Relaxed structures: Sr2GaTaO6

In Sr2GaTaO6, one O atom in 18 (4-fold site) was replaced by N or F. All runs used one cell of 30 atoms, in which the atoms and the lattice relaxed.

N substituting for O (4-fold site) in Sr2GaTaO6 (I4/m), 1 in 18, spin-polarized, relaxed in r2SCAN:
30
Lattice="-5.5649 -0.016 0 -0.0161 -5.5682 0 2.7744 -2.7761 11.9619" pbc="T T T"
O -4.053 -4.329 0.025
Sr -2.791 -5.574 1.948
Sr -0.025 -2.797 1.929
O -0.075 -5.639 1.987
O -2.741 -2.733 1.959
Ta -0.031 -5.602 3.987
O -1.531 -4.336 3.987
N -4.298 -4.013 3.987
Ga -2.767 -2.762 3.987
O -1.189 -1.618 3.987
O -3.939 -1.139 3.987
Sr -2.791 -5.574 6.026
O -0.075 -5.639 5.988
Sr -0.025 -2.797 6.046
O -2.741 -2.733 6.016
O 1.512 -4.313 7.95
O 1.211 -7.104 7.991
O -1.57 -6.819 8.032
Ga -0.029 -5.576 7.979
O -1.265 -4.042 7.983
Ta -2.796 -2.785 7.987
Sr -2.816 -5.569 9.969
O -0.021 -5.576 9.968
O -2.795 -2.8 9.969
Sr -0.025 -2.777 9.968
Ta -0.022 -5.561 11.95
O -1.563 -4.328 11.946
O 1.221 -4.027 11.905
O 1.509 -6.818 11.954
Ga 2.761 -2.784 11.957

N substituting for O (4-fold site) in Sr2GaTaO6 (I4/m), 1 in 18, spin-polarized, relaxed in PBEsol:
30
Lattice="-5.5498 0.0003 0 0.0003 -5.5529 0 2.775 -2.7766 11.9273" pbc="T T T"
O -3.983 -4.349 0.019
Sr -2.768 -5.554 1.971
O -0.039 -5.596 1.983
Sr -0.019 -2.774 1.959
O -2.739 -2.738 1.959
Ta 0 -5.563 3.976
O -1.527 -4.324 3.976
N -4.27 -4.01 3.976
Ga -2.761 -2.766 3.976
O -1.206 -1.594 3.976
O -3.963 -1.183 3.976
Sr -2.768 -5.554 5.98
O -0.039 -5.596 5.968
Sr -0.019 -2.774 5.993
O -2.739 -2.738 5.993
O 1.567 -4.349 7.933
O 1.194 -7.13 7.961
O -1.582 -6.752 7.987
Ga -0.008 -5.554 7.958
O -1.207 -3.979 7.959
Ta -2.78 -2.772 7.96
O -0.002 -5.557 9.939
Sr -2.788 -5.546 9.939
O -2.777 -2.781 9.94
Sr -0.013 -2.769 9.94
O 1.568 -6.755 11.92
Ta -0.005 -5.549 11.919
O -1.581 -4.354 11.917
O 1.193 -3.975 11.892
Ga 2.767 -2.778 11.921

F substituting for O (4-fold site) in Sr2GaTaO6 (I4/m), 1 in 18, spin-polarized, relaxed in r2SCAN:
30
Lattice="-5.5937 -0.0316 0 -0.0315 -5.5992 0 2.7811 -2.7838 11.8609" pbc="T T T"
Ga -5.622 -5.621 -0.001
O -1.527 -1.289 0.031
Sr -0.007 -2.799 1.908
Sr -2.859 -5.622 1.974
O 0.005 -5.533 1.989
O -2.848 -2.853 1.967
Ta -0.1 -5.675 3.954
O -1.802 -4.473 3.954
F -4.51 -3.896 3.954
Ga -2.707 -2.757 3.954
O -1.09 -1.771 3.954
O -3.913 -1.243 3.954
Sr -2.859 -5.622 5.933
O 0.005 -5.533 5.918
O -2.848 -2.853 5.94
Sr -0.007 -2.799 5.999
O 1.233 -7.106 7.914
O -1.558 -6.888 7.876
Ga -0.028 -5.589 7.908
O 1.506 -4.302 7.937
O -1.287 -4.074 7.928
Ta -2.811 -2.817 7.912
Sr -2.82 -5.615 9.877
O -0.031 -5.587 9.879
O -2.813 -2.804 9.889
Sr -0.007 -2.799 9.891
O -1.306 -7.117 11.831
O 1.494 -6.858 11.84
Ta -0.03 -5.601 11.856
O -1.548 -4.322 11.855

F substituting for O (4-fold site) in Sr2GaTaO6 (I4/m), 1 in 18, spin-polarized, relaxed in PBEsol:
30
Lattice="-5.5684 -0.0337 0 -0.0335 -5.5793 0 2.7674 -2.7728 11.864" pbc="T T T"
O -1.544 -1.257 0.04
Sr -2.852 -5.593 1.947
Sr -0.008 -2.803 1.875
O 0.005 -5.515 1.997
O -2.844 -2.852 1.98
Ta -0.105 -5.672 3.955
O -1.763 -4.481 3.955
F -4.528 -3.875 3.955
Ga -2.694 -2.747 3.955
O -1.043 -1.777 3.955
O -3.871 -1.162 3.955
O 0.005 -5.515 5.912
O -2.844 -2.852 5.929
Sr -2.852 -5.593 5.963
Sr -0.008 -2.803 6.034
O 1.193 -7.103 7.912
O -1.577 -6.836 7.869
Ga -0.032 -5.571 7.914
O 1.515 -4.316 7.933
O -1.257 -4.039 7.926
Ta -2.801 -2.806 7.916
Sr -2.809 -5.595 9.879
O -0.038 -5.569 9.886
O -2.806 -2.796 9.888
Sr -0.008 -2.789 9.894
O -1.286 -7.122 11.84
O 1.511 -6.812 11.848
Ga -2.833 -8.378 11.859
Ta -0.034 -5.578 11.857
O -1.575 -4.33 11.862
